Relaxed structures: Sr2Hf2O5Te

In Sr2Hf2O5Te at 2 GPa, every Hf atom was replaced by Ti, Zr or Sn. Each began in the structure of Sr2Hf2O5Te, and the atoms and the lattice relaxed at 2 GPa within its symmetry.

Sr2Hf2O5Te (I422), at 2 GPa, relaxed in PBEsol (GPAW):
{"group": "I422", "cell": {"a": 5.8, "c": 9.661}, "sites": [["Hf", "4e", 0, 0, 0.2806], ["O", "2b", 0, 0, 0.5], ["O", "8j", 0.2049, 0.2951, 0.25], ["Sr", "4c", 0, 0.5, 0], ["Te", "2a", 0, 0, 0]]}

Sr2Ti2O5Te (I422), at 2 GPa, relaxed in PBEsol (GPAW):
{"group": "I422", "cell": {"a": 5.636, "c": 9.171}, "sites": [["O", "2b", 0, 0, 0.5], ["O", "8j", 0.2297, 0.2703, 0.25], ["Sr", "4c", 0, 0.5, 0], ["Te", "2a", 0, 0, 0], ["Ti", "4e", 0, 0, 0.2807]]}

Sr2Zr2O5Te (I422), at 2 GPa, relaxed in PBEsol (GPAW) (doubtful):
{"group": "I422", "cell": {"a": 5.804, "c": 9.722}, "sites": [["O", "2b", 0, 0, 0.5], ["O", "8j", 0.2031, 0.2969, 0.25], ["Sr", "4c", 0, 0.5, 0], ["Te", "2a", 0, 0, 0], ["Zr", "4e", 0, 0, 0.2811]]}

Sr2Sn2O5Te (I422), at 2 GPa, relaxed in PBEsol (GPAW) (doubtful):
{"group": "I422", "cell": {"a": 5.833, "c": 9.487}, "sites": [["O", "2b", 0, 0, 0.5], ["O", "8j", 0.19, 0.31, 0.25], ["Sn", "4e", 0, 0, 0.279], ["Sr", "4c", 0, 0.5, 0], ["Te", "2a", 0, 0, 0]]}
